Relaxed structures: Ca8As5S

In Ca8As5S, one As atom in 10 (site 2 of 2) was replaced by Al, Sn or Sb. All runs used one cell of 28 atoms, in which the atoms and the lattice relaxed.

Ca8As5S (I-4), relaxed in r2SCAN (our DFT code):
{"group": "I-4", "cell": {"a": 8.853, "c": 8.914}, "sites": [["As", "2a", 0, 0, 0], ["As", "8g", 0.1283, 0.2517, 0.3785], ["Ca", "8g", 0.0659, 0.1846, 0.6967], ["Ca", "8g", 0.073, 0.3191, 0.0604], ["S", "2d", 0, 0.5, 0.75]]}

Ca8As5S (I-4), relaxed in PBEsol (our DFT code):
{"group": "I-4", "cell": {"a": 8.758, "c": 8.819}, "sites": [["As", "2a", 0, 0, 0], ["As", "8g", 0.1276, 0.2515, 0.3782], ["Ca", "8g", 0.0663, 0.1846, 0.6971], ["Ca", "8g", 0.0732, 0.3198, 0.0593], ["S", "2d", 0, 0.5, 0.75]]}

Ca8As5S (I-4), relaxed in SOGGA11 (VASP):
{"group": "I-4", "cell": {"a": 9.024, "c": 9.094}, "sites": [["As", "2a", 0, 0, 0], ["As", "8g", 0.1294, 0.2523, 0.3794], ["Ca", "8g", 0.0633, 0.1869, 0.6958], ["Ca", "8g", 0.0726, 0.3177, 0.0626], ["S", "2d", 0, 0.5, 0.75]]}

Ca8As5S (I-4), relaxed in HSE06 (our DFT code):
{"group": "I-4", "cell": {"a": 8.871, "c": 8.941}, "sites": [["As", "2a", 0, 0, 0], ["As", "8g", 0.1289, 0.2521, 0.3791], ["Ca", "8g", 0.0649, 0.1853, 0.697], ["Ca", "8g", 0.0736, 0.3192, 0.0612], ["S", "2d", 0, 0.5, 0.75]]}

Al substituting for As (site 2 of 2) in Ca8As5S (I-4), 1 in 10, relaxed in r2SCAN (our DFT code) (doubtful: the cells may differ in a second way, such as a distortion that only some of them made, so their differences needn't come from the stated change):
28
Lattice="0.1596 8.9629 0.2414 8.8545 0.16 0.0577 -0.0579 -0.2438 -9.0586" pbc="T T T"
As 8.91 8.769 -8.673
Ca 8.165 2.654 -8.616
Ca 0.697 5.776 -8.124
As 2.035 2.991 -7.821
As 6.826 5.023 -7.466
Ca 4.78 2.487 -7.433
Ca 4.036 5.903 -7.071
S 4.567 8.658 -6.768
Ca 1.744 0.319 -6.336
Ca 7.275 8.624 -6.083
Al 7.14 3.048 -5.656
As 1.43 6.553 -5.33
Ca 1.781 3.684 -5.005
As 4.822 4.368 -4.491
Ca 7.638 5.646 -4.498
Ca 4.881 1.597 -3.798
Ca 4.031 7.171 -3.782
As 2.089 1.076 -3.471
As 6.818 8.132 -3.223
Ca 8.178 1.905 -2.792
Ca 0.808 7.38 -2.45
S 8.876 4.646 -1.973
Ca 2.801 3.893 -1.575
Ca 6.09 5.068 -1.445
As 5.493 2.282 -1.094
As 3.523 6.658 -0.908
Ca 2.737 0.542 -0.612
Ca 6.203 8.457 -0.37

Al substituting for As (site 2 of 2) in Ca8As5S (I-4), 1 in 10, relaxed in PBEsol (our DFT code) (doubtful: the cells may differ in a second way, such as a distortion that only some of them made, so their differences needn't come from the stated change):
28
Lattice="0.1569 8.8659 0.2452 8.761 0.1571 0.0652 -0.0655 -0.2478 -8.9511" pbc="T T T"
As 8.812 8.672 -8.573
Ca 8.064 2.622 -8.519
Ca 0.679 5.705 -8.037
As 1.998 2.964 -7.723
As 6.733 4.973 -7.369
Ca 4.723 2.472 -7.319
Ca 3.963 5.845 -6.981
S 4.508 8.571 -6.65
Ca 1.704 0.333 -6.258
Ca 7.204 8.505 -5.999
Al 7.113 2.979 -5.58
As 1.399 6.487 -5.27
Ca 1.745 3.644 -4.921
As 4.765 4.318 -4.436
Ca 7.544 5.577 -4.435
Ca 4.835 1.564 -3.767
Ca 3.982 7.107 -3.742
As 2.069 1.051 -3.424
As 6.743 8.032 -3.156
Ca 8.09 1.86 -2.73
Ca 0.798 7.284 -2.41
S 8.787 4.584 -1.954
Ca 2.775 3.847 -1.568
Ca 6.028 5.021 -1.429
As 5.43 2.252 -1.072
As 3.478 6.589 -0.888
Ca 2.722 0.546 -0.595
Ca 6.129 8.347 -0.329

Al substituting for As (site 2 of 2) in Ca8As5S (I-4), 1 in 10, relaxed in SOGGA11 (VASP) (doubtful: the cells may differ in a second way, such as a distortion that only some of them made, so their differences needn't come from the stated change):
28
Lattice="0.1662 9.1438 0.2536 9.0415 0.1667 0.0504 -0.0503 -0.2558 -9.2634" pbc="T T T"
As 9.113 8.941 -8.859
Ca 8.364 2.699 -8.825
Ca 0.705 5.899 -8.27
As 2.078 3.032 -8.009
Ca 4.873 2.529 -7.63
As 6.981 5.103 -7.632
Ca 4.173 6.059 -7.241
S 4.657 8.851 -6.953
Ca 1.785 0.306 -6.461
Ca 7.398 8.785 -6.239
Al 7.286 3.124 -5.805
As 1.488 6.676 -5.418
Ca 1.89 3.764 -5.143
As 4.964 4.44 -4.625
Ca 7.813 5.754 -4.591
Ca 4.957 1.628 -3.858
Ca 4.131 7.266 -3.841
As 2.12 1.108 -3.538
As 6.965 8.304 -3.314
Ca 8.358 1.971 -2.883
Ca 0.817 7.537 -2.496
S 9.046 4.739 -2.015
Ca 2.825 3.993 -1.593
Ca 6.231 5.156 -1.453
As 5.621 2.323 -1.125
As 3.602 6.794 -0.921
Ca 2.788 0.539 -0.62
Ca 6.36 8.626 -0.402

Al substituting for As (site 2 of 2) in Ca8As5S (I-4), 1 in 10, relaxed in HSE06 (our DFT code) (doubtful: the cells may differ in a second way, such as a distortion that only some of them made, so their differences needn't come from the stated change):
28
Lattice="0.1605 8.9844 0.2442 8.8683 0.1611 0.0581 -0.0582 -0.2464 -9.0896" pbc="T T T"
As 8.924 8.785 -8.7
Ca 8.173 2.654 -8.639
Ca 0.695 5.784 -8.146
As 2.035 2.987 -7.854
Ca 4.787 2.488 -7.458
As 6.837 5.03 -7.478
Ca 4.047 5.921 -7.093
S 4.571 8.677 -6.813
Ca 1.75 0.31 -6.359
Ca 7.275 8.646 -6.107
Al 7.148 3.059 -5.672
As 1.438 6.563 -5.34
Ca 1.792 3.686 -5.036
As 4.834 4.374 -4.514
Ca 7.654 5.656 -4.504
Ca 4.887 1.604 -3.802
Ca 4.04 7.177 -3.784
As 2.091 1.078 -3.485
As 6.829 8.155 -3.239
Ca 8.196 1.924 -2.806
Ca 0.807 7.4 -2.453
S 8.884 4.664 -1.965
Ca 2.801 3.908 -1.586
Ca 6.104 5.081 -1.436
As 5.505 2.292 -1.097
As 3.529 6.676 -0.905
Ca 2.741 0.547 -0.614
Ca 6.213 8.484 -0.378

Sn substituting for As (site 2 of 2) in Ca8As5S (I-4), 1 in 10, relaxed in r2SCAN (our DFT code) (doubtful: the cells may differ in a second way, such as a distortion that only some of them made, so their differences needn't come from the stated change):
28
Lattice="0.0796 8.9211 0.3042 8.8438 0.0787 -0.0141 0.0129 -0.3065 -9.1364" pbc="T T T"
Ca 8.282 2.503 -8.839
Ca 0.713 5.716 -8.167
As 2.155 2.993 -7.889
Ca 4.902 2.382 -7.476
As 6.83 4.803 -7.515
Ca 4.003 5.779 -7.062
S 4.547 8.537 -6.753
Ca 1.756 0.338 -6.425
Ca 7.32 8.29 -6.179
Sn 7.607 2.563 -5.821
As 1.234 6.528 -5.375
Ca 1.785 3.677 -5.016
Ca 7.402 5.347 -4.562
As 4.545 4.455 -4.319
Ca 4.936 1.656 -3.847
Ca 3.909 7.229 -3.777
As 2.131 1.03 -3.522
As 6.748 8.003 -3.276
Ca 8.218 1.685 -2.789
Ca 0.707 7.266 -2.486
S 8.806 4.493 -2.063
Ca 2.795 3.9 -1.622
Ca 6.023 5.02 -1.462
As 5.472 2.231 -1.099
As 3.488 6.638 -0.844
Ca 2.748 0.529 -0.642
Ca 6.088 8.385 -0.424
As 8.875 8.88 0.264

Sn substituting for As (site 2 of 2) in Ca8As5S (I-4), 1 in 10, relaxed in PBEsol (our DFT code) (doubtful: the cells may differ in a second way, such as a distortion that only some of them made, so their differences needn't come from the stated change):
28
Lattice="0.082 8.8247 0.2879 8.7531 0.0807 -0.0038 0.0022 -0.2904 -9.0201" pbc="T T T"
Ca 8.174 2.495 -8.725
Ca 0.697 5.657 -8.093
As 2.113 2.971 -7.8
As 6.746 4.787 -7.423
Ca 4.837 2.39 -7.346
Ca 3.94 5.742 -6.984
S 4.489 8.471 -6.66
Ca 1.718 0.349 -6.342
Ca 7.235 8.198 -6.111
Sn 7.541 2.534 -5.731
As 1.228 6.463 -5.32
Ca 1.759 3.642 -4.946
Ca 7.335 5.3 -4.502
As 4.511 4.394 -4.294
Ca 4.888 1.618 -3.809
Ca 3.87 7.154 -3.75
As 2.106 1.022 -3.471
As 6.68 7.918 -3.23
Ca 8.127 1.676 -2.739
Ca 0.707 7.188 -2.456
S 8.724 4.453 -2.039
Ca 2.767 3.852 -1.617
Ca 5.971 4.979 -1.442
As 5.413 2.213 -1.076
As 3.444 6.571 -0.846
Ca 2.726 0.543 -0.617
Ca 6.022 8.289 -0.401
As 8.789 8.789 0.259

Sn substituting for As (site 2 of 2) in Ca8As5S (I-4), 1 in 10, relaxed in SOGGA11 (VASP) (doubtful: the cells may differ in a second way, such as a distortion that only some of them made, so their differences needn't come from the stated change):
28
Lattice="0.0881 9.1081 0.3347 9.0233 0.0869 -0.0101 0.0088 -0.3376 -9.3287" pbc="T T T"
Ca 8.456 2.524 -9.038
Ca 0.713 5.822 -8.284
As 2.168 3.021 -8.045
Ca 4.971 2.408 -7.655
As 6.974 4.857 -7.651
Ca 4.13 5.917 -7.191
S 4.64 8.714 -6.887
Ca 1.804 0.31 -6.544
Ca 7.442 8.493 -6.281
Sn 7.744 2.649 -5.958
As 1.274 6.646 -5.445
Ca 1.847 3.744 -5.121
Ca 7.551 5.465 -4.637
As 4.659 4.541 -4.399
Ca 5.016 1.696 -3.908
Ca 4.006 7.354 -3.81
As 2.169 1.035 -3.594
As 6.89 8.182 -3.33
Ca 8.395 1.732 -2.878
Ca 0.708 7.404 -2.518
S 8.972 4.576 -2.096
Ca 2.829 4 -1.62
Ca 6.162 5.104 -1.451
As 5.591 2.268 -1.118
As 3.578 6.77 -0.828
Ca 2.797 0.516 -0.663
Ca 6.241 8.555 -0.415
As 9.065 9.068 0.297

Sn substituting for As (site 2 of 2) in Ca8As5S (I-4), 1 in 10, relaxed in HSE06 (our DFT code) (doubtful: the cells may differ in a second way, such as a distortion that only some of them made, so their differences needn't come from the stated change):
28
Lattice="0.0853 8.9425 0.3091 8.8587 0.0842 -0.0117 0.0102 -0.3111 -9.1686" pbc="T T T"
Ca 8.288 2.505 -8.872
Ca 0.715 5.722 -8.181
As 2.147 2.986 -7.919
Ca 4.902 2.385 -7.505
As 6.848 4.805 -7.525
Ca 4.022 5.8 -7.08
S 4.561 8.559 -6.784
Ca 1.766 0.329 -6.447
Ca 7.329 8.327 -6.199
Sn 7.611 2.594 -5.843
As 1.246 6.541 -5.382
Ca 1.8 3.681 -5.04
Ca 7.431 5.375 -4.567
As 4.569 4.457 -4.343
Ca 4.935 1.656 -3.849
Ca 3.921 7.235 -3.777
As 2.129 1.031 -3.536
As 6.762 8.031 -3.288
Ca 8.231 1.703 -2.806
Ca 0.709 7.286 -2.483
S 8.816 4.509 -2.061
Ca 2.796 3.915 -1.626
Ca 6.037 5.03 -1.463
As 5.482 2.241 -1.1
As 3.5 6.654 -0.837
Ca 2.749 0.533 -0.645
Ca 6.105 8.412 -0.429
As 8.893 8.901 0.272

Sb substituting for As (site 2 of 2) in Ca8As5S (I-4), 1 in 10, relaxed in r2SCAN (our DFT code):
28
Lattice="0.0202 8.9131 0.0363 8.875 0.0202 0.0121 -0.0121 -0.0366 -8.9899" pbc="T T T"
As 8.851 -0.01 -8.961
Ca 8.225 2.885 -8.539
Ca 0.66 6.052 -8.394
As 2.181 3.275 -7.884
As 6.683 5.574 -7.852
Ca 4.969 2.777 -7.239
Ca 3.869 6.08 -7.203
S 4.447 8.869 -6.748
Ca 1.675 0.525 -6.272
Ca 7.225 8.247 -6.283
Sb 7.742 2.259 -5.566
As 1.173 6.637 -5.544
Ca 1.684 3.798 -5.027
Ca 7.293 5.219 -4.954
As 4.481 4.451 -4.481
Ca 5.031 1.611 -3.878
Ca 3.815 7.275 -3.917
As 2.203 1.123 -3.402
As 6.661 7.803 -3.377
Ca 0.608 7.251 -2.698
Ca 8.293 1.619 -2.608
S 8.869 4.467 -2.163
Ca 2.794 3.873 -1.731
Ca 6.06 5.054 -1.716
As 5.551 2.233 -1.073
As 3.321 6.689 -1.068
Ca 2.811 0.632 -0.556
Ca 6.056 8.287 -0.529

Sb substituting for As (site 2 of 2) in Ca8As5S (I-4), 1 in 10, relaxed in PBEsol (our DFT code):
28
Lattice="0.0184 8.8138 0.0363 8.7791 0.0184 0.0139 -0.014 -0.0365 -8.8907" pbc="T T T"
As 8.753 -0.011 -8.859
Ca 8.129 2.853 -8.452
Ca 0.651 5.977 -8.309
As 2.152 3.243 -7.793
As 6.606 5.497 -7.759
Ca 4.916 2.749 -7.152
Ca 3.82 6.012 -7.116
S 4.401 8.772 -6.665
Ca 1.657 0.524 -6.207
Ca 7.148 8.148 -6.214
Sb 7.666 2.229 -5.509
As 1.152 6.566 -5.485
Ca 1.658 3.757 -4.956
Ca 7.221 5.156 -4.886
As 4.433 4.4 -4.429
Ca 3.772 7.199 -3.881
Ca 4.976 1.583 -3.85
As 2.174 1.104 -3.363
As 6.589 7.725 -3.334
Ca 0.603 7.173 -2.663
Ca 8.196 1.601 -2.577
S 8.772 4.416 -2.149
Ca 2.763 3.826 -1.718
Ca 5.994 5 -1.7
As 5.482 2.208 -1.064
As 3.289 6.614 -1.055
Ca 2.785 0.629 -0.542
Ca 5.982 8.192 -0.511

Sb substituting for As (site 2 of 2) in Ca8As5S (I-4), 1 in 10, relaxed in SOGGA11 (VASP):
28
Lattice="0.0279 9.0935 0.0456 9.0464 0.0279 0.0119 -0.0119 -0.0459 -9.178" pbc="T T T"
As 9.018 -0.006 -9.138
Ca 8.389 2.939 -8.696
Ca 0.675 6.18 -8.544
As 2.214 3.316 -8.052
As 6.83 5.699 -8.014
Ca 5.042 2.804 -7.403
Ca 3.978 6.22 -7.361
S 4.537 9.043 -6.905
Ca 1.725 0.503 -6.395
Ca 7.34 8.447 -6.409
Sb 7.879 2.321 -5.667
As 1.225 6.754 -5.642
Ca 1.743 3.869 -5.153
Ca 7.432 5.333 -5.071
As 4.585 4.536 -4.584
Ca 3.907 7.402 -3.975
Ca 5.118 1.66 -3.93
As 2.242 1.148 -3.483
As 6.797 7.966 -3.457
Ca 0.607 7.379 -2.756
Ca 8.474 1.68 -2.661
S 9.039 4.56 -2.18
Ca 2.825 3.971 -1.748
Ca 6.2 5.137 -1.734
As 5.666 2.278 -1.086
As 3.385 6.825 -1.082
Ca 2.849 0.633 -0.582
Ca 6.195 8.465 -0.558

Sb substituting for As (site 2 of 2) in Ca8As5S (I-4), 1 in 10, relaxed in HSE06 (our DFT code) (doubtful: this method may have relaxed the cell to another structure than the given one):
28
Lattice="0.2449 9.076 -0.0477 8.8916 0.2441 0.0324 -0.0338 0.0474 -9.0237" pbc="T T T"
As 8.822 0.395 -8.828
Ca 8.149 3.317 -8.397
Ca 0.849 6.314 -8.437
As 6.943 6.105 -7.991
As 2.081 3.399 -7.854
Ca 4.789 2.805 -7.354
Ca 4.144 6.307 -7.405
S 4.613 9.138 -7.056
Ca 7.324 8.826 -6.41
Ca 1.725 0.532 -6.304
As 1.592 6.785 -5.586
Sb 7.23 2.87 -5.385
Ca 7.684 5.836 -5.101
Ca 1.866 3.92 -4.999
As 4.996 4.448 -4.761
Ca 4.093 7.408 -3.993
Ca 4.951 1.637 -3.705
As 2.133 1.217 -3.456
As 6.885 8.184 -3.498
Ca 0.835 7.424 -2.776
Ca 8.285 1.962 -2.543
S 0.164 4.583 -2.362
Ca 6.248 5.295 -1.787
Ca 2.854 3.953 -1.578
As 3.494 6.8 -1.218
As 5.598 2.482 -1.062
Ca 2.728 0.619 -0.591
Ca 6.347 8.607 -0.623
